Computed properties of AgSbSSe (R3m)

AgSbSSe was built from AgAuSSe (R3m; itself made from AgSe by substitution) by replacing Au by Sb.

How was it computed?
r2SCAN: meta-GGA DFT (VASP), gave the structure
LDA: plane-wave DFT (VASP), relaxed for itself
MACE-MPA-0: machine-learned potential, relaxed for itself
PBEsol: plane-wave DFT (GPAW), at the r2SCAN geometry

Computing times, on virtual CPUs of a shared server
Method | k-points | One run
r2SCAN (VASP) | 11×11×11 | not given
r2SCAN (GPAW) | 11×11×11 | 5.4 min on 8 CPUs
LDA (VASP) | 11×11×11 | not given
PBEsol (GPAW) | 11×11×11 | 5.1 min on 2 CPUs
LAK (VASP) | 11×11×11 | not given
MACE-MPA-0 | n/a | under 1 s on 1 CPU
One run is the wall time to compute the 4-atom cell from scratch, at fixed geometry with those k-points, plus any analysis of its bands, orbitals and charges, which differs between methods.

The cell's proportions changed by 33% as it relaxed. A machine-learned potential finds that this structure, once disturbed, distorts and gains at least 74 meV per atom. The formation energy's elemental references include the S8 molecule.

Where are the atoms?
Trigonal, R3m (No. 160, hexagonal axes), with a = 4.697 Å, c = 17.590 Å
S 3a (0, 0, 0.3685)
Se 3a (0, 0, 0.8606)
Ag 3a (0, 0, 0.0161)
Sb 3a (0, 0, 0.5048)

Ag has 3 S at 2.73 and 1 Se at 2.73 Å; Sb has 1 S at 2.40 and 3 Se at 2.74 Å.

What is known of its stability?
At 0 K, LDA finds no imaginary vibration at the zone centre, though MACE-MPA-0 finds it unstable against strain.

What does the calculation predict?
Property | r2SCAN | LDA | MACE-MPA-0 | PBEsol
Band gap (eV) | 0.93 | 0.58 | n/a | 0.79
Formation energy (eV/atom) | −0.115 | −0.038 | −0.070 | n/a
Volume per atom (Å³) | 28.01 | 26.05 | 29.37 | n/a
Harmonic-mean hole mass (m_e) | 0.19 | 0.17 | n/a | n/a
Highest TO phonon at Γ (cm⁻¹) | n/a | 347 | 340 | n/a

In r2SCAN the gap is indirect; the valence edge is mainly Se p and Sb s.